Relaxed structures: Rb3TaO8

In Rb3TaO8, every Ta atom was replaced by V or Nb. Each began in the structure of Rb3TaO8, and the atoms and the lattice relaxed within its symmetry.

Rb3TaO8 (I-42m), relaxed in PBEsol+U (SIESTA):
{"group": "I-42m", "cell": {"a": 7.052, "c": 7.93}, "sites": [["O", "8i", 0.1358, 0.1358, 0.8134], ["O", "8i", 0.2058, 0.2058, 0.9807], ["Rb", "2b", 0, 0, 0.5], ["Rb", "4d", 0, 0.5, 0.25], ["Ta", "2a", 0, 0, 0]]}

Rb3VO8 (I-42m), relaxed in LDA (ABINIT):
{"group": "I-42m", "cell": {"a": 6.813, "c": 7.52}, "sites": [["O", "8i", 0.1321, 0.1321, 0.8163], ["O", "8i", 0.1991, 0.1991, 0.9864], ["Rb", "2b", 0, 0, 0.5], ["Rb", "4d", 0, 0.5, 0.25], ["V", "2a", 0, 0, 0]]}

Rb3VO8 (I-42m), relaxed in r2SCAN (VASP):
{"group": "I-42m", "cell": {"a": 6.992, "c": 7.807}, "sites": [["O", "8i", 0.1306, 0.1306, 0.8209], ["O", "8i", 0.197, 0.197, 0.9884], ["Rb", "2b", 0, 0, 0.5], ["Rb", "4d", 0, 0.5, 0.25], ["V", "2a", 0, 0, 0]]}

Rb3VO8 (I-42m), relaxed in PBEsol+U (SIESTA):
{"group": "I-42m", "cell": {"a": 6.955, "c": 7.782}, "sites": [["O", "8i", 0.1313, 0.1313, 0.8196], ["O", "8i", 0.1985, 0.1985, 0.9868], ["Rb", "2b", 0, 0, 0.5], ["Rb", "4d", 0, 0.5, 0.25], ["V", "2a", 0, 0, 0]]}

Rb3NbO8 (I-42m), relaxed in PBEsol (VASP):
{"group": "I-42m", "cell": {"a": 7.058, "c": 7.947}, "sites": [["Nb", "2a", 0, 0, 0], ["O", "8i", 0.1355, 0.1355, 0.8139], ["O", "8i", 0.2054, 0.2054, 0.9792], ["Rb", "2b", 0, 0, 0.5], ["Rb", "4d", 0, 0.5, 0.25]]}

Rb3NbO8 (I-42m), relaxed in LDA (ABINIT):
{"group": "I-42m", "cell": {"a": 6.927, "c": 7.647}, "sites": [["Nb", "2a", 0, 0, 0], ["O", "8i", 0.1376, 0.1376, 0.8086], ["O", "8i", 0.2077, 0.2077, 0.9776], ["Rb", "2b", 0, 0, 0.5], ["Rb", "4d", 0, 0.5, 0.25]]}
